Relaxed structures: Cd2ZnS3

Films of Cd2ZnS3 with (10-10) faces were cut to different thicknesses. Each has the bulk's composition, and bare surfaces. Indices refer to the conventional cell of the ordered crystal (P63mc). The in-plane lattice was held at the bulk's, and all atoms relaxed.

Cd2ZnS3 (P63mc), relaxed in HSE06 (VASP):
{"group": "P6_3mc", "cell": {"a": 4.042, "c": 19.985}, "sites": [["Cd", "2b", "1/3", "2/3", 0.0052], ["Cd", "2b", "1/3", "2/3", 0.3308], ["S", "2b", "1/3", "2/3", 0.1325], ["S", "2b", "1/3", "2/3", 0.4577], ["S", "2b", "1/3", "2/3", 0.784], ["Zn", "2b", "1/3", "2/3", 0.6668]]}

The (10-10) surface of Cd2ZnS3 (P63mc), 3.5 Å film, relaxed in HSE06 (VASP):
12
Lattice="4.042 0 0 0 19.9835 0 0 0 14.1544" pbc="T T F"
S 2.021 11.025 6.112
S 2.021 4.418 6.215
S 2.021 17.477 6.531
Cd 0 9.781 6.757
Cd 0 3.229 6.954
Zn 0 16.478 7.042
Zn 2.021 6.486 7.113
Cd 2.021 13.221 7.2
Cd 2.021 19.772 7.397
S 0 7.485 7.624
S 0 14.41 7.939
S 0 1.033 8.042

The (10-10) surface of Cd2ZnS3 (P63mc), 3.5 Å film, relaxed in PBEsol (GPAW):
12
Lattice="3.9914 0 0 0 19.7909 0 0 0 14.1544" pbc="T T F"
S 1.996 10.908 6.113
S 1.996 4.389 6.239
S 1.996 17.313 6.468
Cd 0 9.679 6.795
Cd 0 3.193 6.974
Zn 0 16.325 7.001
Zn 1.996 6.429 7.154
Cd 1.996 13.089 7.18
Cd 1.996 19.574 7.36
S 0 7.418 7.686
S 0 14.284 7.916
S 0 1.013 8.041

The (10-10) surface of Cd2ZnS3 (P63mc), 3.5 Å film, relaxed in r2SCAN (VASP):
12
Lattice="4.0285 0 0 0 20.0038 0 0 0 14.1544" pbc="T T F"
S 2.014 11.027 6.121
S 2.014 4.446 6.237
S 2.014 17.483 6.495
Cd 0 9.78 6.792
Cd 0 3.238 6.975
Zn 0 16.498 7.006
Zn 2.014 6.496 7.148
Cd 2.014 13.24 7.18
Cd 2.014 19.782 7.362
S 0 7.481 7.659
S 0 14.448 7.917
S 0 1.025 8.034

The (10-10) surface of Cd2ZnS3 (P63mc), 6.9 Å film, relaxed in HSE06 (VASP):
24
Lattice="4.042 0 0 0 19.9835 0 0 0 17.6174" pbc="T T F"
S 2.021 10.795 6.086
S 2.021 4.424 6.246
S 2.021 17.345 6.446
Cd 2.021 13.078 6.905
Cd 2.021 19.677 7.09
Zn 2.021 6.448 7.177
Cd 0 10.035 7.337
Cd 0 3.557 7.422
Zn 0 16.706 7.454
S 0 14.318 7.66
S 0 0.974 7.782
S 0 7.461 7.809
S 0 10.966 9.836
S 0 17.453 9.808
S 0 4.326 9.957
Zn 0 6.714 10.164
Cd 0 13.549 10.195
Cd 0 0.043 10.28
Zn 2.021 16.44 10.44
Cd 2.021 9.686 10.528
Cd 2.021 3.086 10.712
S 2.021 7.353 11.172
S 2.021 14.416 11.372
S 2.021 0.803 11.532

The (10-10) surface of Cd2ZnS3 (P63mc), 6.9 Å film, relaxed in PBEsol (GPAW):
24
Lattice="3.9914 0 0 0 19.7909 0 0 0 17.6174" pbc="T T F"
S 1.996 10.67 6.106
S 1.996 4.377 6.279
S 1.996 17.176 6.457
Cd 1.996 12.919 6.955
Zn 1.996 6.375 7.229
Cd 1.996 19.473 7.151
Cd 0 9.947 7.385
Cd 0 3.543 7.482
Zn 0 16.557 7.48
S 0 14.193 7.65
S 0 0.986 7.792
S 0 7.399 7.833
S 0 10.881 9.825
S 0 17.294 9.784
S 0 4.298 9.968
Zn 0 6.662 10.138
Cd 0 13.438 10.136
Cd 0 0.052 10.233
Zn 1.996 16.27 10.389
Cd 1.996 9.577 10.467
Cd 1.996 3.023 10.662
S 1.996 7.281 11.161
S 1.996 14.272 11.339
S 1.996 0.775 11.511

The (10-10) surface of Cd2ZnS3 (P63mc), 6.9 Å film, relaxed in r2SCAN (VASP):
24
Lattice="4.0285 0 0 0 20.0038 0 0 0 17.6174" pbc="T T F"
S 2.014 10.794 6.082
S 2.014 4.449 6.254
S 2.014 17.349 6.467
Cd 2.014 13.07 6.922
Cd 2.014 19.679 7.121
Zn 2.014 6.453 7.204
Cd 0 3.578 7.444
Cd 0 10.049 7.359
Zn 0 16.717 7.474
S 0 14.344 7.65
S 0 0.992 7.78
S 0 7.468 7.815
S 0 10.994 9.837
S 0 17.47 9.802
S 0 4.342 9.968
Zn 0 6.715 10.144
Cd 0 13.58 10.173
Cd 0 0.047 10.259
Zn 2.014 16.455 10.414
Cd 2.014 9.678 10.496
Cd 2.014 3.069 10.696
S 2.014 7.347 11.15
S 2.014 14.451 11.363
S 2.014 0.793 11.535

The (10-10) surface of Cd2ZnS3 (P63mc), 10.4 Å film, relaxed in HSE06 (VASP):
36
Lattice="4.042 0 0 0 19.9835 0 0 0 21.0805" pbc="T T F"
S 2.021 10.726 6.05
S 2.021 4.403 6.206
S 2.021 17.281 6.536
Cd 2.021 13.026 6.802
Cd 2.021 19.645 6.991
Zn 2.021 6.406 7.167
Cd 0 10.001 7.34
Cd 0 3.559 7.412
S 0 14.281 7.548
S 0 0.958 7.649
Zn 0 16.69 7.589
S 0 7.429 7.815
S 0 10.894 9.793
S 0 4.356 9.902
S 0 17.419 9.914
Cd 0 13.442 9.982
Cd 0 0.01 10.073
Zn 0 6.708 10.116
Cd 2.021 10.001 11.008
Zn 2.021 16.699 10.965
Cd 2.021 3.45 11.098
S 2.021 7.428 11.166
S 2.021 14.348 11.179
S 2.021 0.902 11.287
S 2.021 17.421 13.266
S 2.021 10.95 13.432
S 2.021 4.289 13.532
Zn 2.021 6.698 13.492
Cd 2.021 0.009 13.741
Cd 2.021 13.551 13.669
Zn 0 16.398 13.913
Cd 0 9.653 14.09
Cd 0 3.034 14.279
S 0 7.289 14.545
S 0 14.395 14.874
S 0 0.735 15.031

The (10-10) surface of Cd2ZnS3 (P63mc), 10.4 Å film, relaxed in PBEsol (GPAW):
36
Lattice="3.9914 0 0 0 19.7909 0 0 0 21.0805" pbc="T T F"
S 1.996 10.606 6.092
S 1.996 4.36 6.256
S 1.996 17.108 6.576
Cd 1.996 12.867 6.893
Cd 1.996 19.44 7.09
Zn 1.996 6.335 7.245
Cd 0 9.904 7.395
Cd 0 3.539 7.478
S 0 14.156 7.575
Zn 0 16.535 7.635
S 0 0.972 7.688
S 0 7.368 7.863
S 0 10.79 9.804
S 0 4.323 9.925
S 0 17.256 9.916
Cd 0 13.308 9.972
Cd 0 0.008 10.065
Zn 0 6.65 10.127
Cd 1.996 9.904 11.015
Zn 1.996 16.545 10.954
Cd 1.996 3.413 11.108
S 1.996 7.36 11.164
S 1.996 14.219 11.155
S 1.996 0.895 11.276
S 1.996 17.263 13.217
Zn 1.996 6.639 13.446
S 1.996 10.868 13.393
S 1.996 4.26 13.506
Cd 1.996 13.434 13.602
Cd 1.996 0.009 13.686
Zn 0 16.23 13.836
Cd 0 9.545 13.99
Cd 0 2.972 14.187
S 0 7.213 14.505
S 0 14.256 14.825
S 0 0.711 14.988

The (10-10) surface of Cd2ZnS3 (P63mc), 10.4 Å film, relaxed in r2SCAN (VASP):
36
Lattice="4.0285 0 0 0 20.0038 0 0 0 21.0805" pbc="T T F"
S 2.014 10.726 6.044
S 2.014 4.438 6.218
S 2.014 17.287 6.566
Cd 2.014 13.013 6.837
Cd 2.014 19.649 7.037
Zn 2.014 6.413 7.213
Cd 0 10.004 7.349
Cd 0 3.576 7.427
S 0 14.305 7.55
Zn 0 16.698 7.61
S 0 0.977 7.657
S 0 7.438 7.839
S 0 10.909 9.792
S 0 4.378 9.91
S 0 17.43 9.917
Cd 0 13.455 9.978
Cd 0 0.001 10.069
Zn 0 6.715 10.121
Cd 2.014 10.003 11.011
Zn 2.014 16.717 10.959
Cd 2.014 3.453 11.102
S 2.014 7.429 11.164
S 2.014 14.38 11.171
S 2.014 0.907 11.289
S 2.014 17.44 13.242
S 2.014 10.979 13.423
S 2.014 4.303 13.531
Zn 2.014 6.696 13.471
Cd 2.014 0.002 13.731
Cd 2.014 13.578 13.654
Zn 0 16.415 13.867
Cd 0 9.647 14.043
Cd 0 3.011 14.244
S 0 7.285 14.514
S 0 14.439 14.863
S 0 0.724 15.037
